Relaxed structures: MgZnO2

In MgZnO2, one O atom in 16 (next to 3 Mg and 3 Zn) was replaced by N, F or P. All runs used one cell of 32 atoms, in which the atoms and the lattice relaxed.

N substituting for O (next to 3 Mg and 3 Zn) in MgZnO2 (R-3m), 1 in 16, spin-polarized, relaxed in PBE (VASP):
{"group": "R3m", "cell": {"a": 6.076, "c": 29.824}, "sites": [["Mg", "3a", 0, 0, 0.1255], ["Mg", "3a", 0, 0, 0.8745], ["Mg", "9b", 0.0005, 0.5003, 0.1261], ["Mg", "9b", 0.0007, 0.5003, 0.8747], ["N", "3a", 0, 0, 0.748], ["O", "3a", 0, 0, 0.0031], ["O", "3a", 0, 0, 0.2469], ["O", "3a", 0, 0, 0.5006], ["O", "9b", 0, 0.5, 0.5002], ["O", "9b", 0.0052, 0.5026, 0.9983], ["O", "9b", 0.1675, 0.335, 0.5814], ["O", "9b", 0.1675, 0.335, 0.0858], ["Zn", "3a", 0, 0, 0.3757], ["Zn", "3a", 0, 0, 0.6244], ["Zn", "9b", 0.0057, 0.5028, 0.3765], ["Zn", "9b", 0.1669, 0.3338, 0.9574]]}

F substituting for O (next to 3 Mg and 3 Zn) in MgZnO2 (R-3m), 1 in 16, relaxed in PBE (VASP):
{"group": "R3m", "cell": {"a": 6.116, "c": 30.092}, "sites": [["F", "3a", 0, 0, 0.7607], ["Mg", "3a", 0, 0, 0.1253], ["Mg", "3a", 0, 0, 0.8746], ["Mg", "9b", 0.0007, 0.5004, 0.8748], ["Mg", "9b", 0.0098, 0.5049, 0.1273], ["O", "3a", 0, 0, 0.2473], ["O", "3a", 0, 0, 0.5004], ["O", "3a", 0, 0, 0.9968], ["O", "9b", 0.0002, 0.5001, 0.5], ["O", "9b", 0.0005, 0.5003, 0.7527], ["O", "9b", 0.0009, 0.5004, 0.2471], ["O", "9b", 0.1682, 0.3364, 0.3346], ["Zn", "3a", 0, 0, 0.3759], ["Zn", "3a", 0, 0, 0.6241], ["Zn", "9b", 0.1683, 0.3366, 0.9562], ["Zn", "9b", 0.1748, 0.3495, 0.7055]]}

P substituting for O (next to 3 Mg and 3 Zn) in MgZnO2 (R-3m), 1 in 16, spin-polarized, relaxed in PBE (VASP):
{"group": "R3m", "cell": {"a": 6.162, "c": 30.558}, "sites": [["Mg", "3a", 0, 0, 0.1246], ["Mg", "3a", 0, 0, 0.8747], ["Mg", "9b", 0.1686, 0.3371, 0.4572], ["Mg", "9b", 0.1743, 0.3486, 0.2026], ["O", "3a", 0, 0, 0.4969], ["O", "3a", 0, 0, 0.7543], ["O", "3a", 0, 0, 0.998], ["O", "9b", 0.0018, 0.5009, 0.4979], ["O", "9b", 0.0026, 0.5013, 0.7517], ["O", "9b", 0.0058, 0.5029, 0.2457], ["O", "9b", 0.1734, 0.3468, 0.3382], ["P", "3a", 0, 0, 0.2551], ["Zn", "3a", 0, 0, 0.3746], ["Zn", "3a", 0, 0, 0.6224], ["Zn", "9b", 0.0093, 0.5047, 0.378], ["Zn", "9b", 0.0182, 0.5091, 0.6286]]}
